Relaxed structures: Zn5S2SeTe2

Films of Zn5S2SeTe2 with (11-20) faces were cut to different thicknesses. Each has the bulk's composition, and bare surfaces. Indices refer to the conventional cell of the ordered crystal (R3m). The in-plane lattice was held at the bulk's, and all atoms relaxed.

Zn5S2SeTe2 (R3m), relaxed in HSE06:
{"group": "R3m", "cell": {"a": 4.084, "c": 50.055}, "sites": [["S", "3a", 0, 0, 0.5155], ["S", "3a", 0, 0, 0.7883], ["Se", "3a", 0, 0, 0.9113], ["Te", "3a", 0, 0, 0.0539], ["Te", "3a", 0, 0, 0.3137], ["Zn", "3a", 0, 0, 0.0013], ["Zn", "3a", 0, 0, 0.2606], ["Zn", "3a", 0, 0, 0.4685], ["Zn", "3a", 0, 0, 0.7416], ["Zn", "3a", 0, 0, 0.8619]]}

The (11-20) surface of Zn5S2SeTe2 (R3m), 4.0 Å film, relaxed in HSE06:
20
Lattice="16.8506 -0.0017 0 -0.9891 7.0042 0 0 0 15.016" pbc="T T F"
Te 1.997 3.627 6.043
Te 15.048 5.647 6.107
Se 12.017 2.841 6.363
S 5.574 1.907 6.603
S 9.044 0.322 6.65
Zn -0.387 3.693 7.066
Zn 9.818 2.387 7.183
Zn 12.778 4.973 7.159
Zn 6.882 0.2 7.318
Zn 3.396 1.827 7.271
Zn 6.388 3.702 7.698
Zn 2.901 5.329 7.745
Zn 9.323 5.889 7.833
Zn 13.273 1.471 7.857
Zn 0.107 0.191 7.95
S 8.549 3.824 8.366
S 5.08 5.409 8.413
Se 11.522 6.344 8.653
Te 15.543 2.145 8.909
Te 2.492 0.125 8.973

The (11-20) surface of Zn5S2SeTe2 (R3m), 4.0 Å film, relaxed in PBEsol:
20
Lattice="16.6468 0 0 -0.9764 6.9143 0 0 0 15.016" pbc="T T F"
Te 1.974 3.581 6.046
Te 14.864 5.572 6.107
Se 11.866 2.816 6.353
S 8.935 0.315 6.63
S 5.511 1.878 6.59
Zn -0.377 3.647 7.086
Zn 9.697 2.356 7.196
Zn 12.619 4.923 7.172
Zn 6.801 0.187 7.319
Zn 3.359 1.806 7.28
Zn 6.312 3.644 7.697
Zn 2.87 5.263 7.736
Zn 13.107 1.465 7.844
Zn 9.209 5.813 7.82
Zn 0.111 0.19 7.93
S 8.447 3.772 8.386
S 5.022 5.335 8.426
Se 11.378 6.273 8.663
Te 15.352 2.115 8.909
Te 2.462 0.124 8.97

The (11-20) surface of Zn5S2SeTe2 (R3m), 4.0 Å film, relaxed in r2SCAN:
20
Lattice="16.751 -0.0028 0 -0.9837 6.9658 0 0 0 15.016" pbc="T T F"
Te 1.985 3.603 6.044
Te 14.957 5.63 6.108
Se 11.943 2.832 6.369
S 5.542 1.882 6.609
S 8.99 0.315 6.654
Zn -0.385 3.687 7.071
Zn 9.762 2.367 7.19
Zn 12.703 4.953 7.162
Zn 6.843 0.187 7.324
Zn 3.375 1.816 7.279
Zn 6.352 3.67 7.692
Zn 2.883 5.299 7.737
Zn 9.27 5.849 7.826
Zn 0.106 0.204 7.945
Zn 13.195 1.47 7.854
S 8.499 3.798 8.362
S 5.05 5.365 8.407
Se 11.452 6.314 8.647
Te 15.449 2.147 8.908
Te 2.477 0.12 8.972

The (11-20) surface of Zn5S2SeTe2 (R3m), 6.0 Å film, relaxed in HSE06:
30
Lattice="16.8506 -0.0017 0 -0.9891 7.0042 0 0 0 17.032" pbc="T T F"
Te 2.208 4.027 6.111
Te 15.008 5.813 6.138
Se 12.019 2.709 6.371
S 5.753 2.026 6.545
S 9.112 0.087 6.583
Zn -0.292 3.83 6.717
Zn 3.503 1.937 6.824
Zn 12.694 4.939 6.889
Zn 6.892 0.124 7.025
Zn 9.763 2.24 6.981
Te 2.456 0.276 8.516
Zn 12.894 1.84 8.516
Te 15.566 2.216 8.516
Zn 6.299 3.216 8.516
S 8.647 3.619 8.516
Zn 2.861 5.033 8.516
S 5.212 5.445 8.516
Zn 8.985 6.04 8.516
Se 11.49 6.329 8.516
Zn 15.639 6.807 8.516
Zn 6.892 0.124 10.007
Zn 9.763 2.24 10.051
Zn 12.694 4.939 10.143
Zn 3.503 1.937 10.208
Zn -0.292 3.83 10.315
S 9.112 0.087 10.449
S 5.753 2.026 10.486
Se 12.019 2.709 10.661
Te 2.208 4.027 10.921
Te 15.008 5.813 10.894

The (11-20) surface of Zn5S2SeTe2 (R3m), 6.0 Å film, relaxed in PBEsol:
30
Lattice="16.6468 0 0 -0.9764 6.9143 0 0 0 17.032" pbc="T T F"
Te 2.181 3.987 6.129
Te 14.825 5.738 6.155
Se 11.879 2.663 6.377
S 9.002 0.083 6.593
S 5.687 2.019 6.554
Zn -0.285 3.783 6.769
Zn 3.463 1.929 6.882
Zn 12.548 4.863 6.941
Zn 9.653 2.207 7.035
Zn 6.81 0.144 7.079
Te 2.421 0.252 8.516
Zn 12.73 1.833 8.516
Te 15.373 2.159 8.516
Zn 6.214 3.177 8.516
S 8.533 3.593 8.516
Zn 2.826 4.942 8.516
S 5.144 5.363 8.516
Zn 8.87 5.974 8.516
Se 11.342 6.262 8.516
Zn 15.457 6.685 8.516
Zn 6.81 0.144 9.953
Zn 9.653 2.207 9.997
Zn 12.548 4.863 10.091
Zn 3.463 1.929 10.15
Zn -0.285 3.783 10.263
S 9.002 0.083 10.439
S 5.687 2.019 10.478
Se 11.879 2.663 10.655
Te 2.181 3.987 10.903
Te 14.825 5.738 10.877

The (11-20) surface of Zn5S2SeTe2 (R3m), 6.0 Å film, relaxed in r2SCAN:
30
Lattice="16.751 -0.0028 0 -0.9837 6.9658 0 0 0 17.032" pbc="T T F"
Te 2.195 4.003 6.116
Te 14.917 5.779 6.145
Se 11.944 2.695 6.38
S 9.057 0.085 6.593
S 5.722 2.017 6.554
Zn -0.289 3.813 6.742
Zn 3.488 1.936 6.853
Zn 12.622 4.906 6.918
Zn 9.708 2.22 7.012
Zn 6.853 0.131 7.057
Te 2.443 0.268 8.516
Zn 12.813 1.836 8.516
Te 15.472 2.194 8.516
Zn 6.259 3.199 8.516
S 8.591 3.608 8.516
Zn 2.841 4.992 8.516
S 5.178 5.406 8.516
Zn 8.931 6.008 8.516
Se 11.417 6.3 8.516
Zn 15.551 6.758 8.516
Zn 6.853 0.131 9.975
Zn 9.708 2.22 10.02
Zn 12.622 4.906 10.114
Zn 3.488 1.936 10.179
Zn -0.289 3.813 10.29
S 9.057 0.085 10.439
S 5.722 2.017 10.478
Se 11.944 2.695 10.652
Te 2.195 4.003 10.916
Te 14.917 5.779 10.887

The (11-20) surface of Zn5S2SeTe2 (R3m), 8.1 Å film, relaxed in HSE06:
40
Lattice="16.8506 -0.0017 0 -0.9891 7.0042 0 0 0 19.048" pbc="T T F"
Te 2.212 3.977 5.952
Te 15.01 5.763 6.02
Se 11.98 2.766 6.349
S 5.78 2.025 6.582
S 9.109 0.151 6.66
Zn -0.264 3.835 6.705
Zn 3.529 1.976 6.873
Zn 12.737 4.947 6.971
Zn 9.779 2.284 7.132
Zn 6.914 0.158 7.208
Zn 2.885 5.059 8.27
Zn 15.771 6.87 8.271
Zn 12.943 1.799 8.369
Te 2.535 0.295 8.543
Te 15.584 2.202 8.472
Zn 6.298 3.273 8.463
Zn 9.039 6.039 8.464
S 8.639 3.656 8.6
S 5.208 5.448 8.592
Se 11.519 6.334 8.565
S 9.134 0.154 10.448
S 5.703 1.946 10.456
Se 12.013 2.832 10.483
Te 2.04 3.797 10.505
Zn 9.534 2.537 10.584
Te 15.089 5.704 10.576
Zn 5.804 6.776 10.585
Zn 12.449 5.301 10.678
Zn 3.379 1.557 10.778
Zn 16.265 3.367 10.777
Zn 6.419 3.66 11.84
Zn 9.285 5.786 11.916
Zn 13.232 1.444 12.077
Zn 3.035 5.478 12.175
Zn 0.231 0.333 12.343
S 8.614 3.654 12.388
S 5.285 5.527 12.466
Se 11.485 6.268 12.699
Te 15.504 2.261 13.028
Te 2.707 0.475 13.096

The (11-20) surface of Zn5S2SeTe2 (R3m), 8.1 Å film, relaxed in PBEsol:
40
Lattice="16.6468 0 0 -0.9764 6.9143 0 0 0 19.048" pbc="T T F"
Te 2.186 3.934 5.974
Te 14.825 5.692 6.046
Se 11.837 2.723 6.37
S 5.715 2.014 6.609
S 8.999 0.146 6.689
Zn -0.253 3.797 6.764
Zn 3.489 1.975 6.942
Zn 12.593 4.873 7.026
Zn 9.671 2.248 7.193
Zn 6.831 0.173 7.27
Zn 2.847 4.976 8.278
Zn 15.585 6.76 8.284
Zn 12.784 1.79 8.388
Te 15.396 2.161 8.489
Zn 6.214 3.226 8.494
Zn 8.925 5.97 8.491
Te 2.502 0.281 8.565
S 8.528 3.621 8.615
S 5.139 5.37 8.606
Se 11.375 6.263 8.579
S 9.016 0.164 10.433
S 5.627 1.912 10.442
Se 11.864 2.806 10.469
Te 2.014 3.738 10.483
Zn 9.413 2.513 10.557
Te 14.908 5.618 10.559
Zn 5.726 6.683 10.554
Zn 12.295 5.248 10.66
Zn 3.335 1.519 10.77
Zn 16.073 3.303 10.764
Zn 6.343 3.63 11.778
Zn 9.183 5.705 11.855
Zn 13.081 1.415 12.022
Zn 3.001 5.432 12.106
Zn 0.236 0.34 12.284
S 8.511 3.603 12.359
S 5.227 5.471 12.439
Se 11.349 6.18 12.678
Te 15.313 2.235 13.001
Te 2.674 0.477 13.074

The (11-20) surface of Zn5S2SeTe2 (R3m), 8.1 Å film, relaxed in r2SCAN:
40
Lattice="16.751 -0.0028 0 -0.9837 6.9658 0 0 0 19.048" pbc="T T F"
Te 2.201 3.956 5.962
Te 14.917 5.734 6.032
Se 11.905 2.751 6.367
S 5.75 2.016 6.6
S 9.053 0.147 6.68
Zn -0.259 3.823 6.729
Zn 3.514 1.979 6.903
Zn 12.666 4.915 6.998
Zn 6.873 0.163 7.242
Zn 9.725 2.263 7.163
Zn 2.865 5.019 8.277
Zn 15.679 6.824 8.279
Zn 12.863 1.796 8.381
Te 2.522 0.288 8.544
Te 15.491 2.186 8.474
Zn 6.258 3.251 8.48
Zn 8.984 6.006 8.478
S 8.585 3.639 8.604
S 5.175 5.411 8.596
Se 11.447 6.304 8.568
S 9.077 0.156 10.444
S 5.666 1.928 10.452
Se 11.939 2.821 10.48
Te 2.03 3.771 10.504
Zn 9.475 2.523 10.57
Te 14.999 5.669 10.574
Zn 5.767 6.734 10.568
Zn 12.371 5.279 10.667
Zn 3.357 1.536 10.77
Zn 16.17 3.341 10.769
Zn 6.382 3.646 11.806
Zn 9.233 5.746 11.885
Zn 13.158 1.432 12.05
Zn 3.022 5.462 12.145
Zn 0.233 0.34 12.319
S 8.561 3.63 12.367
S 5.258 5.499 12.448
Se 11.413 6.234 12.681
Te 15.409 2.251 13.016
Te 2.692 0.473 13.086
